Relaxed structures: ZrTaC2

In ZrTaC2, one C atom in 14 was replaced by B, N or P. All runs used one cell of 28 atoms, in which the atoms and the lattice relaxed.

B substituting for C in ZrTaC2 (R-3m), 1 in 14, relaxed in PBEsol (VASP):
{"group": "R3", "cell": {"a": 8.511, "c": 15.855}, "sites": [["B", "3a", 0, 0, 0.2542], ["C", "3a", 0, 0, 0.7456], ["C", "9b", 0.0468, 0.8096, 0.9213], ["C", "9b", 0.0484, 0.8098, 0.4122], ["C", "9b", 0.143, 0.4293, 0.2545], ["C", "9b", 0.1432, 0.4281, 0.7454], ["Ta", "3a", 0, 0, 0], ["Ta", "9b", 0.0478, 0.8098, 0.6666], ["Ta", "9b", 0.1407, 0.4261, 0.0007], ["Zr", "3a", 0, 0, 0.5002], ["Zr", "9b", 0.0483, 0.8071, 0.1658], ["Zr", "9b", 0.1425, 0.4288, 0.5002]]}

N substituting for C in ZrTaC2 (R-3m), 1 in 14, relaxed in PBEsol (VASP):
{"group": "R3", "cell": {"a": 8.483, "c": 15.795}, "sites": [["C", "3a", 0, 0, 0.2547], ["C", "9b", 0.0466, 0.2381, 0.9211], ["C", "9b", 0.048, 0.2391, 0.4122], ["C", "9b", 0.1424, 0.7135, 0.2546], ["C", "9b", 0.1426, 0.715, 0.7456], ["N", "3a", 0, 0, 0.7457], ["Ta", "3a", 0, 0, 0.0004], ["Ta", "9b", 0.0472, 0.2409, 0.6658], ["Ta", "9b", 0.1418, 0.7133, 0.0001], ["Zr", "3a", 0, 0, 0.5001], ["Zr", "9b", 0.0478, 0.2382, 0.1665], ["Zr", "9b", 0.1423, 0.7132, 0.5005]]}

P substituting for C in ZrTaC2 (R-3m), 1 in 14, relaxed in PBEsol (VASP):
{"group": "R3", "cell": {"a": 8.582, "c": 15.962}, "sites": [["C", "3a", 0, 0, 0.2546], ["C", "9b", 0.0453, 0.2361, 0.412], ["C", "9b", 0.0517, 0.2384, 0.9198], ["C", "9b", 0.1431, 0.7131, 0.7454], ["C", "9b", 0.1459, 0.7183, 0.2556], ["P", "3a", 0, 0, 0.7455], ["Ta", "3a", 0, 0, 0.0009], ["Ta", "9b", 0.048, 0.2563, 0.6628], ["Ta", "9b", 0.1416, 0.7112, 0.0003], ["Zr", "3a", 0, 0, 0.5003], ["Zr", "9b", 0.0459, 0.2367, 0.1658], ["Zr", "9b", 0.1319, 0.7154, 0.5046]]}
